Computed properties of V2Mo3 (R-3m)

The starting structure is a calculated one from the Alexandria database (agm005529758).

r2SCAN: meta-GGA DFT (VASP), gave the structure
PBEsol: plane-wave DFT (GPAW), relaxed for itself
PET-OMAD-S: machine-learned potential, relaxed for itself

Computing times, on virtual CPUs of a shared Intel Xeon server
Method | k-points | One run
r2SCAN (VASP) | 10×10×10 | not given
r2SCAN (GPAW) | 10×10×10 | 3.8 min on 6 CPUs
PBEsol (GPAW) | 10×10×10 | 2 min on 6 CPUs
r2SCAN-L (VASP) | 10×10×10 | not given
OFR2 (VASP) | 10×10×10 | not given
PET-OMAD-S | n/a | under 1 s on 1 CPU
One run is the wall time to compute the 5-atom cell from scratch, at fixed geometry with those k-points, plus any analysis of its bands, orbitals and charges, which differs between methods.

The density of states is a broadened average over interpolated bands, and can be 20% or more from the value at the Fermi level itself.

Formation energy (eV/atom): r2SCAN gives −0.137, PBEsol gives −0.128, PET-OMAD-S gives −0.131
Volume per atom (Å³): r2SCAN gives 14.68, PBEsol gives 14.35, PET-OMAD-S gives 14.33
Bulk modulus (GPa): PET-OMAD-S gives 225
Density of states at E_F (states/eV per atom): r2SCAN gives 0.58, PBEsol gives 0.61

It has no band gap in r2SCAN, and the states at the Fermi level are mainly V d and Mo d.

At 0 K, PET-OMAD-S finds no imaginary vibration in a supercell of 40 atoms.

The crystal is trigonal (R-3m). Its primitive cell in POSCAR format:
V2Mo3
1.0
2.173 1.2546 4.4857
-2.173 1.2546 4.4857
0 -2.5092 4.4857
V Mo
2 3
Direct
0.3977 0.3977 0.3977
0.6023 0.6023 0.6023
0 0 0
0.1993 0.1993 0.1993
0.8007 0.8007 0.8007